Crystal record: RuWMoO8 (Cm)

The starting structure is that of V2MoO8 (Cmm2), with V replaced by equal parts of Ru and W in one ordered arrangement.

Structure relaxed by PBEsol in the program VASP. Also run on that structure: mTASK (VASP). Relaxed separately: the machine-learned potential MACE-MPA-0.

Computing times, on virtual CPUs of a shared AMD EPYC server
Method | k-points | One run
PBEsol (VASP) | 9×9×9 | not given
r2SCAN (VASP) | 9×9×9 | not given
mTASK (VASP) | 9×9×9 | not given
MACE-MPA-0 | n/a | under 1 s on 1 CPU
PBEsol+DMFT (w2dynamics) | 10×10×10 | 41 min on 8 CPUs
One run is the wall time to compute the 11-atom cell from scratch, at fixed geometry with those k-points, plus any analysis of its bands, orbitals and charges, which differs between methods. DMFT's k-points and times are for primitive cells, which can have fewer atoms, and one run covers its bands and all the iterations of its loop.

A machine-learned potential finds that this structure, once disturbed, distorts and gains at least 11 meV per atom. mTASK is a more strongly nonlocal form of the meta-GGA TASK, made for the gaps of low-dimensional materials. The density of states is a broadened average over interpolated bands, and can be 20% or more from the value at the Fermi level itself.

The crystal is monoclinic (Cm). Its primitive cell in extended XYZ format, in Å:
11
Lattice="0 3.8254 0 3.7501 0 -0.0003 0.0065 -1.9127 -10.1016" pbc="T T T"
O 1.999 1.913 -0.054
O 0.129 1.913 -5.867
O 0.127 1.913 -2.004
O 2.005 0 -6.272
O 0.131 0 -4.174
O 2.006 1.913 -3.894
O 0.12 0 -8.191
O 0.138 0 -0.024
Mo 0.061 0 -9.965
Ru 0.132 0 -6.292
W 0.133 1.913 -3.771

Property | Method and value
Formation energy (eV/atom) | PBEsol gives −1.771
Volume per atom (Å³) | PBEsol gives 13.17, MACE-MPA-0 gives 13.97
Density of states within 0.4 eV of E_F (states/eV per atom) | PBEsol gives 0.25, mTASK gives 0.19

It has no band gap in PBEsol, and the states at the Fermi level are mainly Ru d and O p. Dynamical mean-field theory (PBEsol+DMFT in w2dynamics; U = 3.7 eV and J = 0.53 eV on Mo d; U = 4.8 eV and J = 0.62 eV on Ru d; a static U of 8 eV on O p) describes the paramagnet at 600 K. Such results depend on U and J, and some true Mott insulators stay metals. The paramagnet is a Fermi liquid. It has a mass enhancement of 1.2 and no large unscreened d moment.

At 0 K, MACE-MPA-0 finds it unstable, with imaginary vibration at the zone centre (down to 249i cm⁻¹).